Relaxed structures: Co2PdPt5

A uniaxial stress strained Co2PdPt5 along [001]. Positive strain is tensile. The atoms and the rest of the lattice relaxed, so that the only stress is the imposed one.

Co2PdPt5 (I4/mmm), -1.2% uniaxial strain along [001], spin-polarized, relaxed in r2SCAN:
{"group": "I4/mmm", "cell": {"a": 5.489, "c": 7.643}, "sites": [["Co", "4c", 0, 0.5, 0], ["Pd", "2b", 0, 0, 0.5], ["Pt", "2a", 0, 0, 0], ["Pt", "8f", 0.25, 0.25, 0.25]]}

Co2PdPt5 (I4/mmm), +1.2% uniaxial strain along [001], spin-polarized, relaxed in r2SCAN:
{"group": "I4/mmm", "cell": {"a": 5.443, "c": 7.829}, "sites": [["Co", "4c", 0, 0.5, 0], ["Pd", "2b", 0, 0, 0.5], ["Pt", "2a", 0, 0, 0], ["Pt", "8f", 0.25, 0.25, 0.25]]}

Co2PdPt5 (I4/mmm), +2.4% uniaxial strain along [001], spin-polarized, relaxed in r2SCAN:
{"group": "I4/mmm", "cell": {"a": 5.421, "c": 7.922}, "sites": [["Co", "4c", 0, 0.5, 0], ["Pd", "2b", 0, 0, 0.5], ["Pt", "2a", 0, 0, 0], ["Pt", "8f", 0.25, 0.25, 0.25]]}

Co2PdPt5 (I4/mmm), +2.4% uniaxial strain along [001], other dimensions held, spin-polarized, relaxed in r2SCAN:
{"group": "I4/mmm", "cell": {"a": 5.465, "c": 7.922}, "sites": [["Co", "4c", 0, 0.5, 0], ["Pd", "2b", 0, 0, 0.5], ["Pt", "2a", 0, 0, 0], ["Pt", "8f", 0.25, 0.25, 0.25]]}
